Computed properties of Cs2CaCd2S4 (C2/m)

Cs2CaCd2S4 was modelled from Rb2CaCd2Se4 (C2/m) by replacing Rb by Cs, then replacing Se by S.

How was it computed?
Structure relaxed by r2SCAN in our DFT code. Also run on that structure: G0W0@r2SCAN (VASP). Relaxed separately: PBEsol (our DFT code).

Computing times, on virtual CPUs of a shared AMD EPYC server
Method | k-points | One run
r2SCAN (our DFT code) | 6×3×6 | 68 s on 1 CPU
PBEsol (our DFT code) | 6×3×6 | 36 s on 1 CPU
B1WC (VASP) | 3×2×3 | not given
HSE06 (our DFT code) | 3×2×3 | 61 s on 1 CPU
G0W0@r2SCAN (VASP) | 3×2×3 | not given
evGW0@r2SCAN (VASP) | 2×1×2 | not given
One run is the wall time to compute the 9-atom cell from scratch, at fixed geometry with those k-points, plus any analysis of its bands, orbitals and charges, which differs between methods.

The G0W0@r2SCAN gap is rough, as its basis and k-mesh aren't fully converged. The formation energy's elemental references include the S8 molecule.

Where are the atoms?
The crystal is monoclinic (C2/m). Its primitive cell in fractional coordinates:
a, b, c = 4.238, 8.142, 8.301 Å; α, β, γ = 107.22°, 104.79°, 90°
Ca 0 0 0
S 0.2026 0.1665 0.4052
S 0.7974 0.8335 0.5948
S 0.4824 0.2236 0.9648
S 0.5176 0.7764 0.0352
Cs 0.1266 0.5422 0.2531
Cs 0.8734 0.4578 0.7469
Cd 0.3317 0.0234 0.6634
Cd 0.6683 0.9766 0.3366

What is known of its stability?
At 0 K, r2SCAN finds no imaginary vibration at the zone centre.

What does the calculation predict?
Property | r2SCAN | G0W0@r2SCAN | PBEsol
Band gap (eV) | 2.46 | 3.53 | 1.95
Formation energy (eV/atom) | −1.415 | n/a | −1.219
Volume per atom (Å³) | 29.29 | n/a | 27.98
Mean static permittivity | 10.7 | n/a | 11.6
Bulk modulus (GPa) | n/a | n/a | 29
Harmonic-mean electron mass (m_e) | 0.309 | n/a | 0.274

In r2SCAN the gap is direct; the valence edge is mainly S p. The self-consistent evGW0@r2SCAN in the program VASP gives a band gap of 3.58 eV.